Ti2Al3 (R-3m)

Ti2Al3 was modelled from Co2Al3 (R-3m; itself made from Al by substitution) by replacing Co by Ti.

Structure relaxed by PBEsol in the program VASP. Relaxed separately: the machine-learned potential PET-OMat-S.

Computing times, on virtual CPUs of a shared server
Method | k-points | One run
PBEsol (VASP) | 14×14×14 | 2.7 min on 1 CPU
LAK (VASP) | 14×14×14 | 14 min on 4 CPUs
PET-OMat-S | n/a | under 1 s on 1 CPU
One run is the wall time to compute the 5-atom cell from scratch, at fixed geometry with those k-points, plus any analysis of its bands, orbitals and charges, which differs between methods.

A machine-learned potential finds that this structure, once disturbed, distorts and gains at least 26 meV per atom. The plasma energy is the unscreened one, from the bands' slopes on the Fermi surface, which was sampled on a fine grid of its own, and not on the k-mesh. It is not the plasmon's energy, which is shifted by transitions between bands. Among metals that have been measured, Drude fits to optical data mostly come within 10% of such values for simple and noble metals. They are up to about 40% lower for transition metals and their compounds, and lower still for strongly correlated ones. The mean over directions is a root mean square, and can be far from the value in any one direction: here the values in the basal plane and along c differ by a factor of up to 1.6. The product ρλ of resistivity and mean free path follows from the Fermi surface alone, which was sampled on a fine grid of its own, and not on the k-mesh. It assumes one mean free path λ for all electrons, and gives neither ρ nor λ by itself. The smaller it is, the less resistivity a thin film's or wire's surfaces add. As a guide to real films it is rough: among metals that have been measured, fits to resistivity against thickness match it for some, and are larger for most, at times tenfold. The mean over directions is a harmonic one, and can be far from the value in any one direction: here the values in the basal plane and along c differ by a factor of up to 2.0.

data_Ti2Al3
_symmetry_space_group_name_H-M 'R-3m'
_symmetry_Int_Tables_number 166
_cell_length_a 2.854
_cell_length_b 2.854
_cell_length_c 34.639
_cell_angle_alpha 90
_cell_angle_beta 90
_cell_angle_gamma 120
loop_
_atom_site_label
_atom_site_fract_x
_atom_site_fract_y
_atom_site_fract_z
Al1 0 0 0.2006
Al2 0 0 0
Ti1 0 0 0.4005

At 0 K, PBEsol finds no imaginary vibration at the zone centre, though PET-OMat-S finds it unstable against strain.

Method | Formation energy (eV/atom) | Volume per atom (Å³) | Drude plasma energy (mean over directions), in eV | Resistivity times mean free path, ρλ (mean over directions), in 10⁻¹⁶ Ω m²
PBEsol | −0.170 | 16.29 | 4.62 | 8.75
PET-OMat-S | −0.185 | 16.63 | n/a | n/a

It has no band gap in PBEsol, and the states at the Fermi level are mainly Ti d.